Relaxed structures: Sr2NiO4

In Sr2NiO4, the spins of the Ni atoms were started parallel, alternating in sign from one plane of Ni to the next, or absent. Indices refer to the conventional cell of the ordered crystal (I4/mmm). The atoms, the lattice and the sizes of the moments relaxed in each state.

Sr2NiO4 (I4/mmm), spins alternating (001) planes, relaxed in PBEsol (VASP):
{"group": "I4/mmm", "cell": {"a": 3.783, "c": 12.273}, "sites": [["Ni", "2a", 0, 0, 0], ["O", "4c", 0, 0.5, 0], ["O", "4e", 0, 0, 0.1561], ["Sr", "4e", 0, 0, 0.358]]}

Sr2NiO4 (I4/mmm), spins alternating (110) planes, relaxed in PBEsol (VASP):
{"group": "I4/mmm", "cell": {"a": 3.785, "c": 12.26}, "sites": [["Ni", "2a", 0, 0, 0], ["O", "4c", 0, 0.5, 0], ["O", "4e", 0, 0, 0.1559], ["Sr", "4e", 0, 0, 0.3582]]}

Sr2NiO4 (started in I4/mmm), spins alternating (101) planes, relaxed in PBEsol (VASP):
{"group": "C2/m", "cell": {"a": 12.843, "b": 3.772, "c": 7.593, "beta": 107.21}, "sites": [["Ni", "2a", 0, 0, 0], ["Ni", "2c", 0, 0, 0.5], ["O", "2b", 0, 0.5, 0], ["O", "2d", 0, 0.5, 0.5], ["O", "4i", 0.0001, 0, 0.7501], ["O", "4i", 0.156, 0, 0.0781], ["O", "4i", 0.156, 0, 0.578], ["Sr", "4i", 0.1419, 0.5, 0.321], ["Sr", "4i", 0.1419, 0.5, 0.821]]}

Sr2NiO4 (I4/mmm), no spin, relaxed in PBEsol (VASP):
{"group": "I4/mmm", "cell": {"a": 3.785, "c": 12.259}, "sites": [["Ni", "2a", 0, 0, 0], ["O", "4c", 0, 0.5, 0], ["O", "4e", 0, 0, 0.1559], ["Sr", "4e", 0, 0, 0.3583]]}
